Relaxed structures: Y3Sc5N8

One point defect at a time was put into Y3Sc5N8: N vacancy (site 1 of 8); Sc vacancy (site 1 of 5); Y-on-Sc antisite (site 3 of 5). The perfect cell has 32 atoms. Its lattice was held, and the atoms relaxed.

Y3Sc5N8 (Pm), relaxed in r2SCAN:
{"group": "Pm", "cell": {"a": 5.703, "b": 3.291, "c": 10.914, "beta": 100.04}, "sites": [["N", "1a", 0.1197, 0, 0.3619], ["N", "1a", 0.3763, 0, 0.1226], ["N", "1a", 0.6361, 0, 0.8828], ["N", "1a", 0.8705, 0, 0.6324], ["N", "1b", 0.1184, 0.5, 0.8859], ["N", "1b", 0.3832, 0.5, 0.6288], ["N", "1b", 0.6214, 0.5, 0.3614], ["N", "1b", 0.8722, 0.5, 0.1235], ["Sc", "1a", 0.7479, 0, 0.2426], ["Sc", "1a", 0.9979, 0, 0.0025], ["Sc", "1b", 0.2472, 0.5, 0.2418], ["Sc", "1b", 0.5055, 0.5, 0.0058], ["Sc", "1b", 0.7529, 0.5, 0.7574], ["Y", "1a", 0.2532, 0, 0.7586], ["Y", "1a", 0.5001, 0, 0.4961], ["Y", "1b", 0.9975, 0.5, 0.496]]}

Y3Sc5N8 (Pm), relaxed in PBEsol:
{"group": "Pm", "cell": {"a": 5.66, "b": 3.267, "c": 10.829, "beta": 100.05}, "sites": [["N", "1a", 0.1198, 0, 0.3613], ["N", "1a", 0.3762, 0, 0.1224], ["N", "1a", 0.6364, 0, 0.8828], ["N", "1a", 0.8706, 0, 0.6324], ["N", "1b", 0.1188, 0.5, 0.8864], ["N", "1b", 0.3836, 0.5, 0.6292], ["N", "1b", 0.621, 0.5, 0.3612], ["N", "1b", 0.8723, 0.5, 0.1237], ["Sc", "1a", 0.7479, 0, 0.2423], ["Sc", "1a", 0.9983, 0, 0.0029], ["Sc", "1b", 0.2471, 0.5, 0.2418], ["Sc", "1b", 0.5048, 0.5, 0.0055], ["Sc", "1b", 0.7527, 0.5, 0.7576], ["Y", "1a", 0.2532, 0, 0.7585], ["Y", "1a", 0.4999, 0, 0.4957], ["Y", "1b", 0.9975, 0.5, 0.4962]]}

Y3Sc5N8 (Pm), relaxed in r2SCAN+D3(BJ)-ATM:
{"group": "Pm", "cell": {"a": 5.689, "b": 3.283, "c": 10.887, "beta": 100.04}, "sites": [["N", "1a", 0.1197, 0, 0.3618], ["N", "1a", 0.3762, 0, 0.1226], ["N", "1a", 0.6361, 0, 0.8829], ["N", "1a", 0.8704, 0, 0.6325], ["N", "1b", 0.1185, 0.5, 0.886], ["N", "1b", 0.3833, 0.5, 0.6289], ["N", "1b", 0.6213, 0.5, 0.3613], ["N", "1b", 0.8723, 0.5, 0.1236], ["Sc", "1a", 0.7478, 0, 0.2425], ["Sc", "1a", 0.998, 0, 0.0026], ["Sc", "1b", 0.2472, 0.5, 0.2417], ["Sc", "1b", 0.5054, 0.5, 0.0057], ["Sc", "1b", 0.7529, 0.5, 0.7575], ["Y", "1a", 0.2532, 0, 0.7586], ["Y", "1a", 0.5, 0, 0.496], ["Y", "1b", 0.9975, 0.5, 0.496]]}

A neutral N vacancy (site 1 of 8) in Y3Sc5N8 (Pm), 32-atom cell, relaxed in r2SCAN:
31
Lattice="0 6.5824 0 5.7033 -3.2912 -0.0004 -3.8014 0 -10.7461" pbc="T T T"
Sc -3.733 0 -10.727
N 0.99 -1.656 -9.547
N -1.937 0 -9.517
N 0.99 1.656 -9.547
N -1.941 3.291 -9.505
Y 0.001 3.291 -8.164
Y 0.009 0 -8.132
Sc -2.851 1.655 -8.105
Sc -2.851 4.927 -8.105
N 1.948 0 -6.805
N -0.994 1.646 -6.762
N 1.947 3.291 -6.803
N -0.994 4.937 -6.762
Y 0.964 -1.64 -5.353
Y 3.792 0 -5.351
Y 0.964 1.64 -5.353
Y 3.799 3.291 -5.314
N 2.854 -1.656 -3.861
N 0 0 -3.873
N 2.854 1.656 -3.861
N 0.007 3.291 -3.866
Sc 1.838 3.291 -2.652
Sc 1.9 0 -2.606
Sc -0.916 1.705 -2.648
Sc -0.916 4.878 -2.648
N 3.791 0 -1.321
N 0.962 1.648 -1.327
N 0.962 4.935 -1.327
Sc 2.791 -1.584 -0.004
Sc 2.791 1.584 -0.004
Sc 0.013 3.291 -0.031

A neutral N vacancy (site 1 of 8) in Y3Sc5N8 (Pm), 32-atom cell, relaxed in PBEsol:
31
Lattice="0 6.5349 0 5.6601 -3.2674 -0.0007 -3.7721 0 -10.6627" pbc="T T T"
Sc -3.704 0 -10.649
N 0.983 -1.644 -9.475
N 0.983 1.644 -9.475
N -1.922 0 -9.446
N -1.925 3.267 -9.434
Y 0.01 0 -8.069
Y 0.001 3.267 -8.1
Sc -2.829 1.643 -8.044
Sc -2.829 4.892 -8.044
N 1.934 0 -6.755
N 1.934 3.267 -6.752
N -0.987 1.634 -6.711
N -0.987 4.901 -6.711
Y 0.957 -1.629 -5.312
Y 3.763 0 -5.308
Y 0.957 1.629 -5.312
Y 3.77 3.267 -5.272
N 2.833 -1.644 -3.828
N 0 0 -3.84
N 2.833 1.644 -3.828
N 0.007 3.267 -3.832
Sc 1.885 0 -2.585
Sc -0.909 1.692 -2.626
Sc 1.825 3.267 -2.63
Sc -0.909 4.843 -2.626
N 3.763 0 -1.31
N 0.954 1.636 -1.316
N 0.954 4.899 -1.316
Sc 2.771 -1.573 -0.003
Sc 2.771 1.573 -0.003
Sc 0.012 3.267 -0.034

A neutral N vacancy (site 1 of 8) in Y3Sc5N8 (Pm), 32-atom cell, relaxed in r2SCAN+D3(BJ)-ATM:
31
Lattice="0 6.566 0 5.6889 -3.283 -0.0004 -3.7918 0 -10.7196" pbc="T T T"
Sc -3.724 0 -10.703
N 0.988 -1.652 -9.525
N -1.932 0 -9.493
N 0.988 1.652 -9.525
N -1.936 3.283 -9.483
Y 0.009 0 -8.112
Sc -2.844 1.65 -8.087
Y 0.001 3.283 -8.144
Sc -2.844 4.916 -8.087
N 1.943 0 -6.79
N 1.943 3.283 -6.787
N -0.992 1.641 -6.746
N -0.992 4.925 -6.746
Y 0.961 -1.636 -5.34
Y 3.782 0 -5.337
Y 0.961 1.636 -5.34
Y 3.789 3.283 -5.301
N 0 0 -3.862
N 0.007 3.283 -3.856
N 2.847 -1.652 -3.85
N 2.847 1.652 -3.85
Sc 1.895 0 -2.599
Sc -0.914 1.699 -2.64
Sc 1.835 3.283 -2.644
Sc -0.914 4.867 -2.64
N 3.781 0 -1.317
N 0.959 1.643 -1.323
N 0.959 4.923 -1.323
Sc 2.785 -1.582 -0.005
Sc 2.785 1.582 -0.005
Sc 0.013 3.283 -0.032

A neutral Sc vacancy (site 1 of 5) in Y3Sc5N8 (Pm), 32-atom cell, spin-polarized, relaxed in r2SCAN:
31
Lattice="0 6.5824 0 5.7033 -3.2912 -0.0004 -3.8014 0 -10.7461" pbc="T T T"
N 0.983 -1.529 -9.452
N 0.983 1.529 -9.452
N -1.939 3.291 -9.502
N -1.872 0 -9.399
Sc -2.848 1.636 -8.172
Y 0.053 3.291 -8.23
Sc -2.848 4.946 -8.172
Y 0 0 -8.098
N 1.944 0 -6.787
N -0.98 1.653 -6.76
N 1.948 3.291 -6.811
N -0.98 4.929 -6.76
Y 3.802 0 -5.315
Y 0.96 1.65 -5.322
Y 3.797 3.291 -5.319
Y 0.96 4.932 -5.322
N 2.849 -1.642 -3.91
N 0.002 0 -3.861
N 2.849 1.642 -3.91
N 0 3.291 -3.915
Sc 1.855 0 -2.552
Sc 1.891 3.291 -2.641
Sc 4.768 -1.683 -2.528
Sc 4.768 1.683 -2.528
N 1.013 1.736 -1.403
N 3.671 3.291 -1.38
N 1.013 4.846 -1.403
N 3.779 0 -1.309
Sc 2.79 1.65 -0.085
Sc 2.79 4.932 -0.085
Sc 0.016 3.291 -0.039

A neutral Sc vacancy (site 1 of 5) in Y3Sc5N8 (Pm), 32-atom cell, spin-polarized, relaxed in PBEsol (doubtful):
31
Lattice="0 6.5349 0 5.6601 -3.2674 -0.0007 -3.7721 0 -10.6627" pbc="T T T"
N 0.974 -1.513 -9.371
N 0.974 1.513 -9.371
N -1.925 3.267 -9.437
N -1.854 0 -9.324
Y 0.057 3.267 -8.183
Sc -2.837 1.612 -8.134
Sc -2.837 4.923 -8.134
Y -0.002 0 -8.043
N 1.935 3.267 -6.766
N 1.933 0 -6.722
N -0.972 1.649 -6.694
N -0.972 4.886 -6.694
Y 3.774 0 -5.273
Y 0.953 1.639 -5.284
Y 3.77 3.267 -5.278
Y 0.953 4.896 -5.284
N 2.832 -1.628 -3.881
N 2.832 1.628 -3.881
N -0.003 3.267 -3.885
N 0.003 0 -3.828
Sc 1.88 3.267 -2.605
Sc 4.737 -1.676 -2.499
Sc 1.837 0 -2.525
Sc 4.737 1.676 -2.499
N 1.006 1.724 -1.406
N 3.647 3.267 -1.381
N 1.006 4.81 -1.406
N 3.752 0 -1.294
Sc 2.771 1.63 -0.072
Sc 2.771 4.905 -0.072
Sc 0.003 3.267 -0.031

A neutral Sc vacancy (site 1 of 5) in Y3Sc5N8 (Pm), 32-atom cell, spin-polarized, relaxed in r2SCAN+D3(BJ)-ATM:
31
Lattice="0 6.566 0 5.6889 -3.283 -0.0004 -3.7918 0 -10.7196" pbc="T T T"
N -1.934 3.283 -9.478
N 0.98 -1.527 -9.433
N -1.869 0 -9.38
N 0.98 1.527 -9.433
Sc -2.841 1.632 -8.153
Y 0.052 3.283 -8.211
Sc -2.841 4.934 -8.153
Y 0 0 -8.08
N 1.939 0 -6.772
N 1.943 3.283 -6.795
N -0.979 1.649 -6.744
N -0.979 4.917 -6.744
Y 3.793 0 -5.301
Y 0.957 1.646 -5.309
Y 3.788 3.283 -5.306
Y 0.957 4.92 -5.309
N 2.842 -1.638 -3.897
N 0.002 0 -3.851
N 2.842 1.638 -3.897
N 0 3.283 -3.903
Sc 1.887 3.283 -2.633
Sc 4.757 -1.678 -2.521
Sc 1.85 0 -2.544
Sc 4.757 1.678 -2.521
N 1.009 1.731 -1.398
N 3.664 3.283 -1.374
N 1.009 4.835 -1.398
N 3.77 0 -1.306
Sc 2.785 1.646 -0.083
Sc 2.785 4.92 -0.083
Sc 0.016 3.283 -0.041

A neutral Y-on-Sc antisite (site 3 of 5) in Y3Sc5N8 (Pm), 32-atom cell, relaxed in r2SCAN:
32
Lattice="0 6.5824 0 5.7033 -3.2912 -0.0004 -3.8014 0 -10.7461" pbc="T T T"
N 0.951 -1.646 -9.565
N -1.927 -0.046 -9.525
N 1.004 1.646 -9.525
N -1.927 3.337 -9.525
Y 0 0.001 -8.149
Y -2.85 1.646 -8.148
Y 0 3.291 -8.149
Sc -2.851 4.937 -8.136
N 1.922 0.035 -6.757
N 1.922 3.257 -6.757
N -0.99 4.937 -6.757
N -0.95 1.646 -6.716
Y 3.799 0.006 -5.31
Y 0.958 1.646 -5.31
Y 3.799 3.285 -5.31
Y 0.951 4.937 -5.308
N 2.847 -1.646 -3.877
N 0.003 -0.004 -3.877
N 2.852 1.646 -3.872
N 0.003 3.296 -3.877
Sc 4.753 -1.646 -2.596
Sc 1.9 -0.001 -2.604
Sc 4.754 1.646 -2.604
Sc 1.9 3.292 -2.604
N 3.796 0.011 -1.331
N 0.963 1.646 -1.331
N 3.796 3.28 -1.331
N 0.951 4.937 -1.341
Sc 2.834 -1.646 -0.057
Sc 0.009 -0.015 -0.057
Sc 2.852 1.646 -0.092
Sc 0.009 3.306 -0.057

A neutral Y-on-Sc antisite (site 3 of 5) in Y3Sc5N8 (Pm), 32-atom cell, relaxed in PBEsol:
32
Lattice="0 6.5349 0 5.6601 -3.2674 -0.0007 -3.7721 0 -10.6627" pbc="T T T"
N 0.944 -1.634 -9.497
N -1.912 -0.046 -9.454
N 0.997 1.634 -9.455
N -1.912 3.313 -9.454
Y 0.001 0.001 -8.086
Y -2.828 1.634 -8.086
Y 0.001 3.267 -8.086
Sc -2.829 4.901 -8.075
N 1.907 0.035 -6.705
N -0.942 1.634 -6.666
N 1.907 3.233 -6.705
N -0.983 4.901 -6.706
Y 3.771 0.006 -5.266
Y 0.951 1.634 -5.266
Y 3.771 3.262 -5.266
Y 0.944 4.901 -5.27
N 2.827 -1.634 -3.843
N 0.003 -0.004 -3.842
N 2.831 1.634 -3.839
N 0.003 3.271 -3.842
Sc 4.717 -1.634 -2.577
Sc 1.886 -0.001 -2.582
Sc 4.719 1.634 -2.583
Sc 1.886 3.269 -2.582
N 3.768 0.01 -1.32
N 0.955 1.634 -1.32
N 3.768 3.257 -1.32
N 0.944 4.901 -1.331
Sc 2.815 -1.634 -0.06
Sc 0.008 -0.013 -0.059
Sc 2.83 1.634 -0.086
Sc 0.008 3.281 -0.059

A neutral Y-on-Sc antisite (site 3 of 5) in Y3Sc5N8 (Pm), 32-atom cell, relaxed in r2SCAN+D3(BJ)-ATM:
32
Lattice="0 6.566 0 5.6889 -3.283 -0.0004 -3.7918 0 -10.7196" pbc="T T T"
N 0.949 -1.641 -9.543
N -1.922 -0.046 -9.503
N 1.002 1.642 -9.503
N -1.922 3.329 -9.503
Y 0 0.001 -8.129
Y -2.843 1.641 -8.129
Y 0 3.282 -8.129
Sc -2.844 4.924 -8.117
N 1.917 0.035 -6.741
N -0.948 1.642 -6.699
N 1.917 3.248 -6.741
N -0.988 4.924 -6.741
Y 3.789 0.006 -5.296
Y 0.955 1.642 -5.296
Y 3.789 3.277 -5.296
Y 0.948 4.925 -5.295
N 2.84 -1.642 -3.866
N 0.003 -0.004 -3.866
N 2.845 1.641 -3.861
N 0.003 3.287 -3.866
Sc 4.741 -1.641 -2.59
Sc 1.896 -0.001 -2.597
Sc 4.742 1.642 -2.597
Sc 1.896 3.284 -2.597
N 3.787 0.01 -1.327
N 0.96 1.641 -1.327
N 3.787 3.273 -1.327
N 0.948 4.924 -1.338
Sc 2.828 -1.642 -0.058
Sc 0.008 -0.015 -0.058
Sc 2.845 1.641 -0.091
Sc 0.008 3.298 -0.058
